Computed properties of Ga2CuIn (P4/mmm)

Ga2CuIn was built from Pt2CuIn (P4/mmm) by replacing Pt by Ga.

PBEsol: plane-wave DFT (VASP), gave the structure
MACE-MPA-0: machine-learned potential, relaxed for itself

Computing times, on virtual CPUs of a shared server
Method | k-points | One run
PBEsol (VASP) | 9×9×9 | 47 s on 1 CPU
TPSS (VASP) | 9×9×9 | 4.5 min on 1 CPU
MACE-MPA-0 | n/a | under 1 s on 1 CPU
One run is the wall time to compute the 4-atom cell from scratch, at fixed geometry with those k-points, plus any analysis of its bands, orbitals and charges, which differs between methods.

A machine-learned potential finds that this structure, once disturbed, distorts and gains at least 124 meV per atom. The plasma energy is the unscreened one, from the bands' slopes on the Fermi surface, which was sampled on a fine grid of its own, and not on the k-mesh. It is not the plasmon's energy, which is shifted by transitions between bands. Among metals that have been measured, Drude fits to optical data mostly come within 10% of such values for simple and noble metals. They are up to about 40% lower for transition metals and their compounds, and lower still for strongly correlated ones. The mean over directions is a root mean square. The product ρλ of resistivity and mean free path follows from the Fermi surface alone, which was sampled on a fine grid of its own, and not on the k-mesh. It assumes one mean free path λ for all electrons, and gives neither ρ nor λ by itself. The smaller it is, the less resistivity a thin film's or wire's surfaces add. As a guide to real films it is rough: among metals that have been measured, fits to resistivity against thickness match it for some, and are larger for most, at times tenfold. The mean over directions is a harmonic one.

The crystal is tetragonal (P4/mmm). Its primitive cell in JSON:
{"lattice_angstrom": [[4.0603, 0.0, 0.0], [0.0, 4.0603, 0.0], [0.0, 0.0, 4.227]], "species": ["Cu", "In", "Ga", "Ga"], "fractional": [[0.0, 0.0, 0.0], [0.5, 0.5, 0.0], [0.0, 0.5, 0.5], [0.5, 0.0, 0.5]]}

At 0 K, PBEsol finds it unstable, with imaginary vibration at the zone centre (down to 65i cm⁻¹). In PBEsol it is unstable against its elements.

Method | Formation energy (eV/atom) | Volume per atom (Å³) | Drude plasma energy (mean over directions), in eV | Resistivity times mean free path, ρλ (mean over directions), in 10⁻¹⁶ Ω m²
PBEsol | 0.122 | 17.42 | 10.67 | 5.97
MACE-MPA-0 | 0.119 | 18.74 | n/a | n/a

It has no band gap in PBEsol.